Computed properties of Ti2Ru6B (Fm-3m)

Ti2Ru6B was built from Nb2Ru6B (Fm-3m) by replacing Nb by Ti.

We optimised the atoms and lattice with plane-wave r2SCAN in our DFT code, keeping the symmetry. For comparison we relaxed it with the hybrid HSE06 (our DFT code).

Computing times, on virtual CPUs of a shared AMD EPYC server
Method | k-points | One run
r2SCAN (our DFT code) | 7×7×7 | 17 s on 1 CPU
SCAN+rVV10 (VASP) | 7×7×7 | not given
r2SCAN+SOC (our DFT code) | 7×7×7 | 80 s on 2 CPUs
HSE12 (our DFT code) | 7×7×7 | 46 s on 6 CPUs
HSE06 (our DFT code) | 7×7×7 | 41 s on 6 CPUs
One run is the wall time to compute the 9-atom cell from scratch, at fixed geometry with those k-points, plus any analysis of its bands, orbitals and charges, which differs between methods.

The resistivity is only the part that phonons cause in a perfect, ordered crystal, by the Boltzmann equation with harmonic phonons and no thermal expansion. In tests, half of 74 compounds measured 1.1 to 2 times r2SCAN's value, or 1.2 to 2.1 times PBEsol's, in part from their defects. A quarter measured more, carbides often several times as much, and a few about a third less than was computed. With a mean free path under about 3 nm a real metal's resistivity begins to saturate. That is left out, and may be why PBEsol puts titanium's and vanadium's about 25% high. Vanadium's is 60% high in r2SCAN, which makes its coupling too strong. HSE06 tends to make a metal's bands too wide and its moments too large, so a GGA is often nearer to measurement.

The crystal is cubic (Fm-3m). Its primitive cell in POSCAR format:
Ti2Ru6B
1.0
0 3.9221 3.9221
3.9221 0 3.9221
3.9221 3.9221 0
B Ti Ru
1 2 6
Direct
0 0 0
0.25 0.25 0.25
0.75 0.75 0.75
0.7374 0.2626 0.2626
0.2626 0.7374 0.7374
0.2626 0.7374 0.2626
0.7374 0.2626 0.7374
0.2626 0.2626 0.7374
0.7374 0.7374 0.2626

Property | r2SCAN | HSE06
Formation energy (eV/atom) | −0.335 | −0.407
Volume per atom (Å³) | 13.41 | 13.18
Resistivity from phonons at 300 K (mean over directions), in μΩ cm | 63.1 | n/a
Bulk modulus (GPa) | n/a | 283

It has no band gap in r2SCAN, and the states at the Fermi level are mainly Ru d. It has none in HSE12 or HSE06 either.

At 0 K, r2SCAN finds no imaginary vibration in a supercell of 72 atoms, though the machine-learned potential SevenNet-0 finds it unstable, with imaginary vibration in a supercell of 72 atoms (down to 66i cm⁻¹).